Computed properties of Ti3HfZn4 (P4/mmm)

Ti3HfZn4 was modelled from Sc3HfZn4 (P4/mmm) by replacing Sc by Ti.

The geometry is from r2SCAN (500 eV cutoff) under symmetry constraints. Values from the hybrid HSE06, PBEsol and the machine-learned potential MACE-MPA-0 follow a separate relaxation.

Computing times, on virtual CPUs of a shared AMD EPYC server
Method | k-points | One run
r2SCAN | 11×11×3 | 44 s on 1 CPU
PBEsol | 11×11×3 | 33 s on 1 CPU
r2SCAN+SOC | 11×11×3 | 73 s on 2 CPUs
HSE06 | 10×10×3 | 40 s on 6 CPUs
MACE-MPA-0 | n/a | under 1 s on 1 CPU
One run is the wall time to compute the 8-atom cell from scratch, at fixed geometry with those k-points, plus any analysis of its bands, orbitals and charges, which differs between methods.

The crystal is tetragonal (P4/mmm). Its primitive cell in POSCAR format:
Ti3HfZn4
1.0
3.1655 0 0
0 3.1655 0
0 0 12.6241
Ti Zn Hf
3 4 1
Direct
0 0 0
0 0 0.2422
0 0 0.7578
0.5 0.5 0.1212
0.5 0.5 0.8788
0.5 0.5 0.3615
0.5 0.5 0.6385
0 0 0.5

At 0 K, PBEsol finds no imaginary vibration at the zone centre.

Property | r2SCAN | HSE06 | PBEsol | MACE-MPA-0
Formation energy (eV/atom) | −0.231 | −0.172 | −0.212 | −0.185
Volume per atom (Å³) | 15.81 | 16.01 | 15.48 | 16.10
Bulk modulus (GPa) | n/a | n/a | 127 | 104
Shear modulus (GPa) | n/a | n/a | 52 | 48
Highest TO phonon at Γ (cm⁻¹) | n/a | n/a | 254 | 227

It has no band gap in r2SCAN. It has none in HSE06 either.